Relaxed structures: InCrO3

In InCrO3, every Cr atom was replaced by V, Mn or Ga. Each began in the structure of InCrO3, and the atoms and the lattice relaxed within its symmetry.

InCrO3 (Pnma), spin-polarized, not the ground state, relaxed in PBEsol:
{"group": "Pnma", "cell": {"a": 5.353, "b": 7.543, "c": 5.159}, "sites": [["Cr", "4a", 0, 0, 0], ["In", "4c", 0.0609, 0.75, 0.4791], ["O", "4c", 0.0555, 0.25, 0.123], ["O", "8d", 0.1974, 0.0663, 0.6939]]}

InGaO3 (Pnma), relaxed in PBEsol:
{"group": "Pnma", "cell": {"a": 5.348, "b": 7.674, "c": 5.147}, "sites": [["Ga", "4a", 0, 0, 0], ["In", "4c", 0.0595, 0.75, 0.477], ["O", "4c", 0.0589, 0.25, 0.1273], ["O", "8d", 0.1984, 0.0684, 0.6952]]}

InVO3 (Pnma), held on the lattice of InCrO3, spin-polarized, relaxed in PBEsol:
{"group": "Pnma", "cell": {"a": 5.353, "b": 7.543, "c": 5.159}, "sites": [["In", "4c", 0.0589, 0.75, 0.4834], ["O", "4c", 0.0553, 0.25, 0.1215], ["O", "8d", 0.1938, 0.0633, 0.6902], ["V", "4a", 0, 0, 0]]}
